Crystal record: BeHg3S4 (Amm2)

This crystal was modelled from BeHg3Te4 (Amm2; itself made from HgTe by substitution) by replacing Te by S.

Method
The geometry is from r2SCAN (VASP, 450 eV cutoff) under symmetry constraints. Single-point runs followed with the hybrid HSE06 (VASP). Values from PBEsol (VASP) follow a separate relaxation.

Computing times, on virtual CPUs of a shared Intel Xeon server
Method | k-points | One run
r2SCAN (VASP) | 6×4×4 | not given
r2SCAN (GPAW) | 6×4×4 | 5.9 min on 8 CPUs
PBEsol (VASP) | 6×4×4 | not given
mBEEF (VASP) | 6×4×4 | not given
r2SCAN50 (VASP) | 3×2×2 | not given
HSE06 (VASP) | 3×2×2 | not given
One run is the wall time to compute the 8-atom cell from scratch, at fixed geometry with those k-points, plus any analysis of its bands, orbitals and charges, which differs between methods.

Spin-orbit coupling is left out of the properties listed below, though the crystal holds Hg. The formation energy's elemental references include the S8 molecule.

Structure
The crystal is orthorhombic (Amm2). Its primitive cell in JSON:
{"lattice_angstrom": [[3.9622, 0.0, 0.0], [0.0, 4.0119, 5.7311], [0.0, -4.0119, 5.7311]], "species": ["Be", "S", "S", "S", "S", "Hg", "Hg", "Hg"], "fractional": [[0.5, 0.0023, 0.0023], [0.5, 0.8896, 0.3269], [0.0, 0.8989, 0.8989], [0.0, 0.3733, 0.3733], [0.5, 0.3269, 0.8896], [0.0, 0.5103, 0.9913], [0.5, 0.5074, 0.5074], [0.0, 0.9913, 0.5103]]}

Stability
At 0 K, PBEsol finds a vibration that is very soft or unstable.

Properties
Band gap (eV): r2SCAN gives 0.52, HSE06 gives 1.17, PBEsol gives 0.17
Formation energy (eV/atom): r2SCAN gives −0.358, PBEsol gives −0.313
Volume per atom (Å³): r2SCAN gives 22.77, PBEsol gives 22.25
Harmonic-mean electron mass (m_e): r2SCAN gives 0.095

In r2SCAN the gap is direct; the valence edge is mainly S p and Hg d; the conduction edge is mainly Hg s and S s. In GPAW, r2SCAN gives a formation energy of −0.408 eV/atom. r2SCAN50 typically makes a semiconductor's gap 2.2 eV too wide. The hybrid r2SCAN50 in the program VASP disagrees on the band gap, giving 3.65 eV.